Relaxed structures: BaSrAg2P2

In BaSrAg2P2, one P atom in 8 was replaced by S, Ge or Te. All runs used one cell of 24 atoms, in which the atoms and the lattice relaxed.

BaSrAg2P2 (P-3m1), relaxed in r2SCAN+rVV10:
{"group": "P-3m1", "cell": {"a": 4.438, "c": 8.541}, "sites": [["Ag", "2d", "1/3", "2/3", 0.7348], ["Ba", "1a", 0, 0, 0], ["P", "2d", "1/3", "2/3", 0.2609], ["Sr", "1b", 0, 0, 0.5]]}

S substituting for P in BaSrAg2P2 (P-3m1), 1 in 8, relaxed in r2SCAN:
{"group": "P3m1", "cell": {"a": 8.899, "c": 8.681}, "sites": [["Ag", "1a", 0, 0, 0.7386], ["Ag", "1b", "1/3", "2/3", 0.2616], ["Ag", "3d", 0.3316, 0.1658, 0.261], ["Ag", "3d", 0.511, 0.0221, 0.7381], ["Ba", "1c", "2/3", "1/3", 0.0088], ["Ba", "3d", 0.1668, 0.3336, 0.0006], ["P", "1a", 0, 0, 0.2627], ["P", "3d", 0.0016, 0.5008, 0.2656], ["P", "3d", 0.328, 0.164, 0.7375], ["S", "1b", "1/3", "2/3", 0.7327], ["Sr", "1c", "2/3", "1/3", 0.4907], ["Sr", "3d", 0.1661, 0.3322, 0.4988]]}

S substituting for P in BaSrAg2P2 (P-3m1), 1 in 8, relaxed in PBEsol:
{"group": "P3m1", "cell": {"a": 8.764, "c": 8.588}, "sites": [["Ag", "1a", 0, 0, 0.7387], ["Ag", "1b", "1/3", "2/3", 0.2615], ["Ag", "3d", 0.3323, 0.1662, 0.2605], ["Ag", "3d", 0.5086, 0.0171, 0.7384], ["Ba", "1c", "2/3", "1/3", 0.0075], ["Ba", "3d", 0.1667, 0.3334, 0.0009], ["P", "1a", 0, 0, 0.2617], ["P", "3d", 0.0014, 0.5007, 0.2644], ["P", "3d", 0.3288, 0.1644, 0.7384], ["S", "1b", "1/3", "2/3", 0.7349], ["Sr", "1c", "2/3", "1/3", 0.4925], ["Sr", "3d", 0.1659, 0.3318, 0.4985]]}

S substituting for P in BaSrAg2P2 (P-3m1), 1 in 8, relaxed in r2SCAN+rVV10:
{"group": "P3m1", "cell": {"a": 8.864, "c": 8.59}, "sites": [["Ag", "1a", 0, 0, 0.2612], ["Ag", "1b", "1/3", "2/3", 0.7383], ["Ag", "3d", 0.3319, 0.166, 0.7388], ["Ag", "3d", 0.5099, 0.0199, 0.2622], ["Ba", "1c", "2/3", "1/3", 0.9922], ["Ba", "3d", 0.1669, 0.3338, 0.9994], ["P", "1a", 0, 0, 0.7376], ["P", "3d", 0.0015, 0.5008, 0.7341], ["P", "3d", 0.3284, 0.1642, 0.2627], ["S", "1b", "1/3", "2/3", 0.2667], ["Sr", "1c", "2/3", "1/3", 0.5081], ["Sr", "3d", 0.166, 0.3321, 0.5013]]}

Ge substituting for P in BaSrAg2P2 (P-3m1), 1 in 8, spin-polarized, relaxed in r2SCAN:
{"group": "P3m1", "cell": {"a": 8.899, "c": 8.757}, "sites": [["Ag", "1a", 0, 0, 0.7354], ["Ag", "1b", "1/3", "2/3", 0.2667], ["Ag", "3d", 0.334, 0.167, 0.265], ["Ag", "3d", 0.5018, 0.0037, 0.736], ["Ba", "1c", "2/3", "1/3", 0.0013], ["Ba", "3d", 0.1662, 0.3324, 0.0037], ["Ge", "1b", "1/3", "2/3", 0.7413], ["P", "1a", 0, 0, 0.2632], ["P", "3d", 0.3331, 0.1666, 0.7376], ["P", "3d", 0.5005, 0.001, 0.2587], ["Sr", "1c", "2/3", "1/3", 0.4973], ["Sr", "3d", 0.1663, 0.3326, 0.4973]]}

Ge substituting for P in BaSrAg2P2 (P-3m1), 1 in 8, spin-polarized, relaxed in PBEsol:
{"group": "P3m1", "cell": {"a": 8.777, "c": 8.657}, "sites": [["Ag", "1a", 0, 0, 0.7362], ["Ag", "1b", "1/3", "2/3", 0.2668], ["Ag", "3d", 0.334, 0.167, 0.2646], ["Ag", "3d", 0.5022, 0.0045, 0.7367], ["Ba", "1c", "2/3", "1/3", 0], ["Ba", "3d", 0.1661, 0.3322, 0.0023], ["Ge", "1b", "1/3", "2/3", 0.7415], ["P", "1a", 0, 0, 0.2626], ["P", "3d", 0.3331, 0.1665, 0.738], ["P", "3d", 0.5004, 0.0009, 0.2576], ["Sr", "1c", "2/3", "1/3", 0.4986], ["Sr", "3d", 0.1662, 0.3324, 0.4988]]}

Ge substituting for P in BaSrAg2P2 (P-3m1), 1 in 8, spin-polarized, relaxed in r2SCAN+rVV10:
{"group": "P3m1", "cell": {"a": 8.865, "c": 8.679}, "sites": [["Ag", "1a", 0, 0, 0.2648], ["Ag", "1b", "1/3", "2/3", 0.733], ["Ag", "3d", 0.334, 0.167, 0.7348], ["Ag", "3d", 0.5017, 0.0035, 0.2641], ["Ba", "1c", "2/3", "1/3", 0.9994], ["Ba", "3d", 0.1661, 0.3322, 0.997], ["Ge", "1b", "1/3", "2/3", 0.2589], ["P", "1a", 0, 0, 0.7364], ["P", "3d", 0.3332, 0.1666, 0.2626], ["P", "3d", 0.5005, 0.001, 0.7411], ["Sr", "1c", "2/3", "1/3", 0.502], ["Sr", "3d", 0.1663, 0.3326, 0.5021]]}

Te substituting for P in BaSrAg2P2 (P-3m1), 1 in 8, relaxed in r2SCAN:
{"group": "P3m1", "cell": {"a": 8.986, "c": 8.754}, "sites": [["Ag", "1a", 0, 0, 0.2591], ["Ag", "1b", "1/3", "2/3", 0.7373], ["Ag", "3d", 0.3345, 0.1673, 0.7391], ["Ag", "3d", 0.5168, 0.0336, 0.2622], ["Ba", "1c", "2/3", "1/3", 0.9901], ["Ba", "3d", 0.1635, 0.327, 0.9944], ["P", "1a", 0, 0, 0.737], ["P", "3d", 0.0018, 0.5009, 0.7353], ["P", "3d", 0.3276, 0.1638, 0.2629], ["Sr", "1c", "2/3", "1/3", 0.5124], ["Sr", "3d", 0.1617, 0.3233, 0.5058], ["Te", "1b", "1/3", "2/3", 0.2646]]}

Te substituting for P in BaSrAg2P2 (P-3m1), 1 in 8, relaxed in PBEsol:
{"group": "P3m1", "cell": {"a": 8.851, "c": 8.659}, "sites": [["Ag", "1a", 0, 0, 0.2628], ["Ag", "1c", "2/3", "1/3", 0.7403], ["Ag", "3d", 0.0014, 0.5007, 0.2603], ["Ag", "3d", 0.182, 0.3641, 0.7378], ["Ba", "1b", "1/3", "2/3", 0.009], ["Ba", "3d", 0.3397, 0.1699, 0.0056], ["P", "1c", "2/3", "1/3", 0.2616], ["P", "3d", 0.1657, 0.3315, 0.2638], ["P", "3d", 0.5028, 0.0055, 0.7387], ["Sr", "1b", "1/3", "2/3", 0.4886], ["Sr", "3d", 0.3432, 0.1716, 0.4942], ["Te", "1a", 0, 0, 0.7363]]}

Te substituting for P in BaSrAg2P2 (P-3m1), 1 in 8, relaxed in r2SCAN+rVV10:
{"group": "P3m1", "cell": {"a": 8.942, "c": 8.667}, "sites": [["Ag", "1a", 0, 0, 0.7402], ["Ag", "1b", "1/3", "2/3", 0.2631], ["Ag", "3d", 0.3345, 0.1673, 0.2605], ["Ag", "3d", 0.5162, 0.0323, 0.7379], ["Ba", "1c", "2/3", "1/3", 0.0095], ["Ba", "3d", 0.1635, 0.327, 0.0052], ["P", "1a", 0, 0, 0.2627], ["P", "3d", 0.0018, 0.5009, 0.2656], ["P", "3d", 0.3277, 0.1638, 0.7369], ["Sr", "1c", "2/3", "1/3", 0.4884], ["Sr", "3d", 0.1618, 0.3235, 0.4942], ["Te", "1b", "1/3", "2/3", 0.7352]]}
